Computed properties of MoCoRhAl3 (Pmma)

This crystal was modelled from RuRh2Al3 (P4/mmm) by replacing Ru by Mo, then making a 2 + 2 superlattice of Rh and Co (110) planes (on the ordered crystal's own axes).

Method
VASP relaxed the cell in r2SCAN, with PBE PAW potentials (Al, Co, Mo_sv, Rh_pv), a 450 eV cutoff, Gaussian smearing of 0.1 eV. A copy was also relaxed with the machine-learned potential SevenNet-l3i5.

Computing times, on virtual CPUs of a shared AMD EPYC server
Method | k-points | One run
r2SCAN (VASP) | 8×4×4 | not given
r2SCAN (GPAW) | 8×4×4 | 18 min on 8 CPUs
SevenNet-l3i5 | n/a | 1 s on 1 CPU
One run is the wall time to compute the 24-atom cell from scratch, at fixed geometry with those k-points, plus any analysis of its bands, orbitals and charges, which differs between methods.

The properties listed below are for a state with no moment on Co. The density of states is a broadened average over interpolated bands, and can be 20% or more from the value at the Fermi level itself.

Structure
data_MoCoRhAl3
_symmetry_space_group_name_H-M 'Pmma'
_symmetry_Int_Tables_number 51
_cell_length_a 4.096
_cell_length_b 9.499
_cell_length_c 8.153
_cell_angle_alpha 90
_cell_angle_beta 90
_cell_angle_gamma 90
loop_
_atom_site_label
_atom_site_fract_x
_atom_site_fract_y
_atom_site_fract_z
Al1 0.75 0.5 0.117
Al2 0.25 0.5 0.3678
Al3 0.75 0.204 0.1176
Al4 0.25 0.183 0.3747
Mo1 0.25 0 0.1095
Mo2 0.25 0 0.6528
Co1 0.25 0.3481 0.1246
Rh1 0.25 0.3425 0.6274

Properties
Property | Method and value
Formation energy (eV/atom) | r2SCAN gives −0.585, SevenNet-l3i5 gives −0.598
Volume per atom (Å³) | r2SCAN gives 13.22, SevenNet-l3i5 gives 13.47
Bulk modulus (GPa) | SevenNet-l3i5 gives 185
Density of states within 0.4 eV of E_F (states/eV per atom) | r2SCAN gives 0.52

It has no band gap in r2SCAN, and the states at the Fermi level are mainly Mo d and Co d.

Stability
At 0 K, SevenNet-l3i5 finds no imaginary vibration in a supercell of 48 atoms.